Relaxed structures: Sc2VN3

Films of Sc2VN3 with (10-10) faces were cut to different thicknesses. Each has the bulk's composition, and bare surfaces. Indices refer to the conventional cell of the ordered crystal (P-3m1). On the cubic axes of the simpler crystal in which Sc and V aren't told apart, (10-10) is of the type {211}. The in-plane lattice was held at the bulk's, and all atoms relaxed.

Sc2VN3 (P-3m1), relaxed in PBE:
{"group": "P-3m1", "cell": {"a": 3.082, "c": 7.556}, "sites": [["N", "1b", 0, 0, 0.5], ["N", "2d", "1/3", "2/3", 0.151], ["Sc", "2d", "1/3", "2/3", 0.6741], ["V", "1a", 0, 0, 0]]}

Sc2VN3 (P-3m1), relaxed in r2SCAN+D3(BJ):
{"group": "P-3m1", "cell": {"a": 3.059, "c": 7.503}, "sites": [["N", "1b", 0, 0, 0.5], ["N", "2d", "1/3", "2/3", 0.1511], ["Sc", "2d", "1/3", "2/3", 0.6742], ["V", "1a", 0, 0, 0]]}

The (10-10) surface of Sc2VN3 (P-3m1), 5.3 Å film, relaxed in PBE:
12
Lattice="3.0824 0 0 0 7.556 0 0 0 17.4491" pbc="T T F"
N 0 0.672 6.653
Sc 0 5.217 6.69
N 1.541 3.97 7.336
V 1.541 0.077 7.488
Sc 0 2.501 8.029
N 0 6.299 8.439
N 1.541 1.257 9.01
Sc 1.541 5.055 9.42
V 0 7.479 9.961
N 0 3.586 10.113
Sc 1.541 2.339 10.759
N 1.541 6.884 10.796

The (10-10) surface of Sc2VN3 (P-3m1), 5.3 Å film, relaxed in r2SCAN+D3(BJ):
12
Lattice="3.059 0 0 0 7.5035 0 0 0 17.4491" pbc="T T F"
N 0 0.689 6.661
Sc 0 5.189 6.692
N 1.529 3.939 7.354
V 1.529 0.078 7.48
Sc 0 2.489 8.03
N 0 6.267 8.435
N 1.529 1.237 9.014
Sc 1.529 5.014 9.419
V 0 7.426 9.969
N 0 3.564 10.095
Sc 1.529 2.314 10.757
N 1.529 6.815 10.788

The (10-10) surface of Sc2VN3 (P-3m1), 8.0 Å film, relaxed in PBE:
18
Lattice="3.0824 0 0 0 7.556 0 0 0 20.1185" pbc="T T F"
Sc 0 5.231 6.634
N 0 0.721 6.718
N 1.541 3.961 7.267
V 1.541 0.108 7.552
Sc 0 2.536 8.082
N 0 6.346 8.387
N 1.541 1.207 9.116
Sc 1.541 5.088 9.257
V 0 0 10.059
N 0 3.778 10.059
Sc 1.541 2.468 10.861
N 1.541 6.349 11.002
N 0 1.21 11.731
Sc 0 5.02 12.037
V 1.541 7.448 12.567
N 1.541 3.595 12.851
N 0 6.835 13.4
Sc 0 2.325 13.485

The (10-10) surface of Sc2VN3 (P-3m1), 8.0 Å film, relaxed in r2SCAN+D3(BJ):
18
Lattice="3.059 0 0 0 7.5035 0 0 0 20.1185" pbc="T T F"
Sc 0 5.198 6.647
N 0 0.743 6.727
N 1.529 3.926 7.298
V 1.529 0.105 7.536
Sc 0 2.518 8.09
N 0 6.309 8.396
N 1.529 1.187 9.126
Sc 1.529 5.056 9.26
V 0 0 10.059
N 0 3.752 10.059
Sc 1.529 2.448 10.859
N 1.529 6.317 10.992
N 0 1.194 11.723
Sc 0 4.986 12.029
V 1.529 7.398 12.582
N 1.529 3.577 12.821
N 0 6.76 13.391
Sc 0 2.306 13.471

The (10-10) surface of Sc2VN3 (P-3m1), 10.7 Å film, relaxed in PBE:
24
Lattice="3.0824 0 0 0 7.556 0 0 0 22.7879" pbc="T T F"
Sc 0 5.243 6.629
N 0 0.71 6.711
N 1.541 3.967 7.253
V 1.541 0.113 7.555
Sc 0 2.535 8.084
N 0 6.355 8.396
N 1.541 1.211 9.13
Sc 1.541 5.079 9.232
N 0 3.746 10.019
V 0 7.539 10.055
Sc 1.541 2.457 10.891
N 1.541 6.411 10.97
N 0 1.145 11.818
Sc 0 5.099 11.897
V 1.541 0.017 12.733
N 1.541 3.81 12.769
Sc 0 2.477 13.556
N 0 6.345 13.658
N 1.541 1.201 14.392
Sc 1.541 5.021 14.704
V 0 7.443 15.233
N 0 3.589 15.535
N 1.541 6.846 16.077
Sc 1.541 2.313 16.159

The (10-10) surface of Sc2VN3 (P-3m1), 10.7 Å film, relaxed in r2SCAN+D3(BJ):
24
Lattice="3.059 0 0 0 7.5035 0 0 0 22.7879" pbc="T T F"
N 0 0.749 6.738
Sc 0 5.204 6.652
N 1.529 3.93 7.296
V 1.529 0.116 7.55
Sc 0 2.519 8.109
N 0 6.317 8.407
N 1.529 1.191 9.152
Sc 1.529 5.047 9.245
N 0 3.723 10.031
V 0 7.489 10.06
Sc 1.529 2.438 10.9
N 1.529 6.366 10.972
N 0 1.138 11.816
Sc 0 5.066 11.888
V 1.529 0.014 12.728
N 1.529 3.781 12.757
Sc 0 2.456 13.543
N 0 6.313 13.636
N 1.529 1.187 14.381
Sc 1.529 4.984 14.679
V 0 7.388 15.238
N 0 3.573 15.492
N 1.529 6.755 16.05
Sc 1.529 2.3 16.136

The (10-10) surface of Sc2VN3 (P-3m1), 13.3 Å film, relaxed in PBE:
30
Lattice="3.0824 0 0 0 7.556 0 0 0 25.4574" pbc="T T F"
Sc 0 5.248 6.63
N 0 0.73 6.72
N 1.541 3.972 7.258
V 1.541 0.124 7.557
Sc 0 2.546 8.096
N 0 6.365 8.394
N 1.541 1.208 9.137
Sc 1.541 5.089 9.228
N 0 3.75 10.012
V 0 7.544 10.073
Sc 1.541 2.457 10.905
N 1.541 6.417 10.979
N 0 1.158 11.837
Sc 0 5.087 11.867
V 1.541 0 12.729
N 1.541 3.778 12.729
Sc 0 2.469 13.59
N 0 6.398 13.62
N 1.541 1.139 14.478
Sc 1.541 5.099 14.552
V 0 0.012 15.385
N 0 3.806 15.445
Sc 1.541 2.467 16.229
N 1.541 6.348 16.32
N 0 1.191 17.064
Sc 0 5.01 17.362
V 1.541 7.432 17.901
N 1.541 3.584 18.2
N 0 6.826 18.738
Sc 0 2.308 18.828

The (10-10) surface of Sc2VN3 (P-3m1), 13.3 Å film, relaxed in r2SCAN+D3(BJ):
30
Lattice="3.059 0 0 0 7.5035 0 0 0 25.4574" pbc="T T F"
Sc 0 5.209 6.663
N 0 0.759 6.753
N 1.529 3.934 7.31
V 1.529 0.122 7.56
Sc 0 2.527 8.128
N 0 6.324 8.417
N 1.529 1.187 9.167
Sc 1.529 5.054 9.251
N 0 3.724 10.034
V 0 7.493 10.083
Sc 1.529 2.437 10.922
N 1.529 6.372 10.989
N 0 1.149 11.844
Sc 0 5.053 11.871
V 1.529 0 12.729
N 1.529 3.752 12.729
Sc 0 2.45 13.586
N 0 6.354 13.613
N 1.529 1.131 14.468
Sc 1.529 5.067 14.535
V 0 0.011 15.374
N 0 3.779 15.423
Sc 1.529 2.449 16.207
N 1.529 6.317 16.29
N 0 1.18 17.041
Sc 0 4.977 17.329
V 1.529 7.381 17.897
N 1.529 3.57 18.148
N 0 6.744 18.704
Sc 0 2.295 18.794
